Relaxed structures: YSc2AlN4

The Sc and Y atoms of YSc2AlN4 were arranged in different patterns on the sites that they share. All patterns used one cell of 16 atoms with 6 of these sites, and the atoms and the lattice relaxed.

YSc2AlN4 (Cm), Cm order with 54% unlike pairs, relaxed in PBEsol (GPAW):
{"group": "Cm", "cell": {"a": 10.441, "b": 3.152, "c": 5.58, "beta": 98.78}, "sites": [["Al", "2a", 0.4914, 0, 0.4763], ["N", "2a", 0.1155, 0, 0.3752], ["N", "2a", 0.125, 0.5, 0.8984], ["N", "2a", 0.3779, 0, 0.1411], ["N", "2a", 0.3898, 0.5, 0.609], ["Sc", "2a", 0.0022, 0, 0.0063], ["Sc", "2a", 0.2474, 0.5, 0.2487], ["Y", "2a", 0.2508, 0, 0.7448]]}

YSc2AlN4 (P1), P1 order with 50% unlike pairs, relaxed in PBEsol (GPAW):
16
Lattice="5.2403 1.5851 0.0439 0.0034 6.3287 0.0033 -0.9061 3.1668 5.4709" pbc="T T T"
Sc 0.022 6.316 0.008
N 3.806 3.135 0.819
N 3.802 6.365 0.822
Sc 2.381 4.759 1.404
Sc 2.383 7.906 1.399
N 0.857 6.321 2.069
N 0.908 3.182 2.161
Al 4.696 3.168 2.681
Al 4.778 6.323 2.688
N 3.491 4.698 3.393
N 3.465 7.964 3.35
Sc 1.913 3.175 4.095
Y 1.972 6.324 4.079
N 0.546 4.67 4.833
N 0.582 7.993 4.878
Y -0.899 6.346 5.465

YSc2AlN4 (Cm), Cm order with 46% unlike pairs, relaxed in PBEsol (GPAW):
{"group": "Cm", "cell": {"a": 10.51, "b": 3.165, "c": 5.533, "beta": 99.19}, "sites": [["Al", "2a", 0.4964, 0, 0.4892], ["N", "2a", 0.1189, 0, 0.3938], ["N", "2a", 0.1349, 0.5, 0.8717], ["N", "2a", 0.3717, 0, 0.145], ["N", "2a", 0.3796, 0.5, 0.6086], ["Sc", "2a", 0.2485, 0, 0.7401], ["Sc", "2a", 0.25, 0.5, 0.2552], ["Y", "2a", 0.0001, 0, 0.9963]]}
